YbNiPtAs2 (Cmme)

This crystal was built from YbNi2P2 (I4/mmm) by replacing P by As, then making a 1 + 1 superlattice of Ni and Pt (001) planes.

How was it computed?
Structure relaxed by r2SCAN in our DFT code. Also run on that structure: the hybrid HSE06 (our DFT code) and SCAN (VASP). Relaxed separately: PBEsol (our DFT code).

Computing times, on virtual CPUs of a shared AMD EPYC server
Method | k-points | One run
r2SCAN (our DFT code) | 8×8×3 | 83 s on 2 CPUs
r2SCAN (VASP) | 8×8×3 | not given
PBEsol (our DFT code) | 8×8×3 | 46 s on 2 CPUs
SCAN (VASP) | 8×8×3 | not given
MS-B86bl (VASP) | 8×8×3 | not given
HSE06 (our DFT code) | 8×8×3 | 3 min on 8 CPUs
HSEsol (our DFT code) | 8×8×3 | 3.2 min on 8 CPUs
One run is the wall time to compute the 10-atom cell from scratch, at fixed geometry with those k-points, plus any analysis of its bands, orbitals and charges, which differs between methods.

A machine-learned potential finds that this structure, once disturbed, distorts and gains at least 92 meV per atom. The properties listed below are for a state with no moment on Ni. SCAN: The 4f electrons are frozen in the core as in Yb2+, so there are no 4f levels or moments. HSE06 tends to make a metal's bands too wide and its moments too large, so a GGA is often nearer to measurement. The density of states is a broadened average over interpolated bands, and can be 20% or more from the value at the Fermi level itself. A review of the runs doubts the density of states from PBEsol (our DFT code) and r2SCAN (our DFT code), as the average over energy may be far from the value at the Fermi level itself, and can even change the other way.

Where are the atoms?
The crystal is orthorhombic (Cmme). Its primitive cell in extended XYZ format, in Å:
10
Lattice="4.2028 -0.2729 0 -0.2764 4.2026 0 0 0 9.981" pbc="T T T"
As 0 0 3.903
As 1.963 1.965 8.541
As 1.963 1.965 1.088
As 0 0 6.431
Pt -0.138 2.101 2.495
Pt 2.101 -0.136 2.495
Ni 2.101 -0.136 7.486
Ni -0.138 2.101 7.486
Yb 0 0 9.903
Yb 1.963 1.965 5.068

What does the calculation predict?
Method | Formation energy (eV/atom) | Volume per atom (Å³) | Density of states within 0.4 eV of E_F (states/eV per atom)
r2SCAN | −0.722 | 17.55 | 1.75
HSE06 | n/a | n/a | 0.33
PBEsol | −0.674 | 17.18 | 1.91
SCAN | n/a | n/a | 0.45

It has no band gap in r2SCAN. It has none in HSE06 or HSEsol either. In VASP, r2SCAN gives a formation energy of −0.787 eV/atom and a density of states within 0.4 eV of E_F of 0.46 states/eV per atom. The machine-learned potential PET-OMat-S has no result, as it relaxes the crystal to another structure.